Hexagonal HfCuGa from first principles

HfCuGa was modelled from HfRhGa (P-62m) by replacing Rh by Cu.

Method
r2SCAN: meta-GGA DFT (our DFT code), gave the structure
HSE06: hybrid DFT (our DFT code), relaxed for itself
PBEsol: plane-wave DFT (our DFT code), relaxed for itself
MACE-MPA-0: machine-learned potential, relaxed for itself

Computing times, on virtual CPUs of a shared AMD EPYC server
Method | k-points | One run
r2SCAN (our DFT code) | 5×5×9 | 76 s on 1 CPU
PBEsol (our DFT code) | 5×5×9 | 39 s on 1 CPU
r2SCAN+SOC (our DFT code) | 5×5×9 | 81 s on 2 CPUs
OFR2 (VASP) | 5×5×9 | not given
HSE06 (our DFT code) | 5×5×9 | 73 s on 8 CPUs
MACE-MPA-0 | n/a | under 1 s on 1 CPU
One run is the wall time to compute the 9-atom cell from scratch, at fixed geometry with those k-points, plus any analysis of its bands, orbitals and charges, which differs between methods.

The cell's proportions changed by 35% as it relaxed. HSE06 tends to make a metal's bands too wide and its moments too large, so a GGA is often nearer to measurement. The density of states is a broadened average over interpolated bands, and can be 20% or more from the value at the Fermi level itself.

Structure
data_HfCuGa
_symmetry_space_group_name_H-M 'P-62m'
_symmetry_Int_Tables_number 189
_cell_length_a 6.466
_cell_length_b 6.466
_cell_length_c 3.92
_cell_angle_alpha 90
_cell_angle_beta 90
_cell_angle_gamma 120
loop_
_atom_site_label
_atom_site_fract_x
_atom_site_fract_y
_atom_site_fract_z
Ga1 0 0.2502 0.5
Cu1 0 0 0
Cu2 0.3333 0.6667 0.5
Hf1 0 0.5778 0

Stability
At 0 K, PBEsol finds no imaginary vibration at the zone centre.

Properties
Property | r2SCAN | HSE06 | PBEsol | MACE-MPA-0
Formation energy (eV/atom) | −0.432 | −0.412 | −0.425 | −0.377
Volume per atom (Å³) | 15.77 | 16.06 | 15.53 | 16.13
Bulk modulus (GPa) | 145 | 136 | 146 | 124
Density of states at E_F (states/eV per atom) | 0.26 | 0.20 | 0.29 | n/a
Shear modulus (GPa) | 85 | 84 | 82 | 57
Debye temperature from elasticity (K) | 368 | 365 | 361 | 303
Highest phonon at Γ (cm⁻¹) | n/a | 234 | 240 | 211

It has no band gap in r2SCAN, and the states at the Fermi level are mainly Hf d. It has none in HSE06 either.